Relaxed structures: FeNi2Te4

Hydrostatic pressure was applied to FeNi2Te4. The atoms and the lattice relaxed at each pressure.

FeNi2Te4 (C2/m), relaxed in rev-vdW-DF2 (VASP):
{"group": "C2/m", "cell": {"a": 12.438, "b": 3.899, "c": 6.657, "beta": 120.51}, "sites": [["Fe", "2a", 0, 0, 0], ["Ni", "4i", 0.2407, 0.5, 0.7248], ["Te", "4i", 0.1177, 0, 0.4536], ["Te", "4i", 0.1274, 0.5, 0.9687]]}

FeNi2Te4 (C2/m), relaxed in N12 (VASP):
{"group": "C2/m", "cell": {"a": 12.194, "b": 3.83, "c": 6.544, "beta": 120.66}, "sites": [["Fe", "2a", 0, 0, 0], ["Ni", "4i", 0.2404, 0.5, 0.7256], ["Te", "4i", 0.1182, 0, 0.4525], ["Te", "4i", 0.1279, 0.5, 0.9708]]}

FeNi2Te4 (C2/m), relaxed in r2SCAN+rVV10+SOC (our DFT code):
{"group": "C2/m", "cell": {"a": 12.415, "b": 3.882, "c": 6.604, "beta": 120.15}, "sites": [["Fe", "2a", 0, 0, 0], ["Ni", "4i", 0.2396, 0.5, 0.7232], ["Te", "4i", 0.1192, 0, 0.4533], ["Te", "4i", 0.1271, 0.5, 0.9682]]}

FeNi2Te4 (C2/m), relaxed in HSE06 (our DFT code):
{"group": "C2/m", "cell": {"a": 12.486, "b": 3.874, "c": 6.605, "beta": 119.98}, "sites": [["Fe", "2a", 0, 0, 0], ["Ni", "4i", 0.238, 0.5, 0.719], ["Te", "4i", 0.1221, 0, 0.4498], ["Te", "4i", 0.1256, 0.5, 0.9618]]}

FeNi2Te4 (C2/m), relaxed in LDA (CP2K):
{"group": "C2/m", "cell": {"a": 12.268, "b": 3.855, "c": 6.578, "beta": 120.62}, "sites": [["Fe", "2a", 0, 0, 0], ["Ni", "4i", 0.2412, 0.5, 0.7272], ["Te", "4i", 0.1178, 0, 0.4542], ["Te", "4i", 0.1277, 0.5, 0.9693]]}

FeNi2Te4 (C2/m), at 2.5 GPa, relaxed in r2SCAN (our DFT code):
{"group": "C2/m", "cell": {"a": 12.342, "b": 3.871, "c": 6.584, "beta": 120.23}, "sites": [["Fe", "2a", 0, 0, 0], ["Ni", "4i", 0.2393, 0.5, 0.723], ["Te", "4i", 0.1189, 0, 0.4534], ["Te", "4i", 0.1271, 0.5, 0.968]]}

FeNi2Te4 (C2/m), at 2.5 GPa, relaxed in PBEsol (our DFT code):
{"group": "C2/m", "cell": {"a": 12.132, "b": 3.845, "c": 6.543, "beta": 120.82}, "sites": [["Fe", "2a", 0, 0, 0], ["Ni", "4i", 0.24, 0.5, 0.7268], ["Te", "4i", 0.117, 0, 0.4546], ["Te", "4i", 0.1275, 0.5, 0.969]]}

FeNi2Te4 (C2/m), at 2.5 GPa, relaxed in N12 (VASP):
{"group": "C2/m", "cell": {"a": 12.084, "b": 3.804, "c": 6.489, "beta": 120.68}, "sites": [["Fe", "2a", 0, 0, 0], ["Ni", "4i", 0.2402, 0.5, 0.7257], ["Te", "4i", 0.1171, 0, 0.4531], ["Te", "4i", 0.1279, 0.5, 0.9702]]}

FeNi2Te4 (C2/m), at 5 GPa, relaxed in r2SCAN (our DFT code):
{"group": "C2/m", "cell": {"a": 12.224, "b": 3.847, "c": 6.54, "beta": 120.37}, "sites": [["Fe", "2a", 0, 0, 0], ["Ni", "4i", 0.2391, 0.5, 0.7236], ["Te", "4i", 0.1178, 0, 0.4536], ["Te", "4i", 0.1271, 0.5, 0.968]]}

FeNi2Te4 (C2/m), at 5 GPa, relaxed in PBEsol (our DFT code):
{"group": "C2/m", "cell": {"a": 12.034, "b": 3.823, "c": 6.502, "beta": 120.97}, "sites": [["Fe", "2a", 0, 0, 0], ["Ni", "4i", 0.2395, 0.5, 0.7268], ["Te", "4i", 0.1162, 0, 0.4547], ["Te", "4i", 0.1274, 0.5, 0.9686]]}

FeNi2Te4 (C2/m), at 5 GPa, relaxed in N12 (VASP):
{"group": "C2/m", "cell": {"a": 11.992, "b": 3.781, "c": 6.441, "beta": 120.72}, "sites": [["Fe", "2a", 0, 0, 0], ["Ni", "4i", 0.2399, 0.5, 0.7257], ["Te", "4i", 0.1161, 0, 0.4535], ["Te", "4i", 0.1278, 0.5, 0.9698]]}

FeNi2Te4 (C2/m), at 7.5 GPa, relaxed in r2SCAN (our DFT code):
{"group": "C2/m", "cell": {"a": 12.118, "b": 3.826, "c": 6.505, "beta": 120.56}, "sites": [["Fe", "2a", 0, 0, 0], ["Ni", "4i", 0.2386, 0.5, 0.7241], ["Te", "4i", 0.1168, 0, 0.4538], ["Te", "4i", 0.1272, 0.5, 0.9682]]}

FeNi2Te4 (C2/m), at 7.5 GPa, relaxed in PBEsol (our DFT code):
{"group": "C2/m", "cell": {"a": 11.947, "b": 3.805, "c": 6.466, "beta": 121.1}, "sites": [["Fe", "2a", 0, 0, 0], ["Ni", "4i", 0.2391, 0.5, 0.7268], ["Te", "4i", 0.1155, 0, 0.4547], ["Te", "4i", 0.1273, 0.5, 0.9684]]}

FeNi2Te4 (C2/m), at 7.5 GPa, relaxed in N12 (VASP):
{"group": "C2/m", "cell": {"a": 11.906, "b": 3.761, "c": 6.4, "beta": 120.77}, "sites": [["Fe", "2a", 0, 0, 0], ["Ni", "4i", 0.2395, 0.5, 0.7256], ["Te", "4i", 0.1153, 0, 0.4537], ["Te", "4i", 0.1278, 0.5, 0.9695]]}

FeNi2Te4 (C2/m), at 10 GPa, relaxed in r2SCAN (our DFT code):
{"group": "C2/m", "cell": {"a": 12.026, "b": 3.808, "c": 6.47, "beta": 120.71}, "sites": [["Fe", "2a", 0, 0, 0], ["Ni", "4i", 0.2382, 0.5, 0.7245], ["Te", "4i", 0.1161, 0, 0.4539], ["Te", "4i", 0.1273, 0.5, 0.9683]]}

FeNi2Te4 (C2/m), at 10 GPa, relaxed in PBEsol (our DFT code):
{"group": "C2/m", "cell": {"a": 11.867, "b": 3.787, "c": 6.434, "beta": 121.22}, "sites": [["Fe", "2a", 0, 0, 0], ["Ni", "4i", 0.2386, 0.5, 0.7268], ["Te", "4i", 0.115, 0, 0.4547], ["Te", "4i", 0.1272, 0.5, 0.9681]]}

FeNi2Te4 (C2/m), at 10 GPa, relaxed in rev-vdW-DF2 (VASP):
{"group": "C2/m", "cell": {"a": 12.027, "b": 3.808, "c": 6.484, "beta": 120.99}, "sites": [["Fe", "2a", 0, 0, 0], ["Ni", "4i", 0.2393, 0.5, 0.7259], ["Te", "4i", 0.1148, 0, 0.4545], ["Te", "4i", 0.127, 0.5, 0.9669]]}

FeNi2Te4 (C2/m), at 10 GPa, relaxed in N12 (VASP):
{"group": "C2/m", "cell": {"a": 11.831, "b": 3.743, "c": 6.363, "beta": 120.84}, "sites": [["Fe", "2a", 0, 0, 0], ["Ni", "4i", 0.2393, 0.5, 0.7256], ["Te", "4i", 0.1146, 0, 0.454], ["Te", "4i", 0.1277, 0.5, 0.969]]}

FeNi2Te4 (C2/m), at 10 GPa, relaxed in r2SCAN+rVV10+SOC (our DFT code):
{"group": "C2/m", "cell": {"a": 11.99, "b": 3.794, "c": 6.448, "beta": 120.74}, "sites": [["Fe", "2a", 0, 0, 0], ["Ni", "4i", 0.2383, 0.5, 0.7248], ["Te", "4i", 0.1158, 0, 0.454], ["Te", "4i", 0.1272, 0.5, 0.9679]]}

FeNi2Te4 (C2/m), at 10 GPa, relaxed in HSE06 (our DFT code):
{"group": "C2/m", "cell": {"a": 12.026, "b": 3.767, "c": 6.437, "beta": 120.4}, "sites": [["Fe", "2a", 0, 0, 0], ["Ni", "4i", 0.2375, 0.5, 0.7201], ["Te", "4i", 0.1165, 0, 0.4507], ["Te", "4i", 0.1265, 0.5, 0.9643]]}

FeNi2Te4 (C2/m), at 10 GPa, relaxed in LDA (CP2K):
{"group": "C2/m", "cell": {"a": 11.902, "b": 3.776, "c": 6.428, "beta": 121.05}, "sites": [["Fe", "2a", 0, 0, 0], ["Ni", "4i", 0.2392, 0.5, 0.7271], ["Te", "4i", 0.1149, 0, 0.4543], ["Te", "4i", 0.1274, 0.5, 0.968]]}
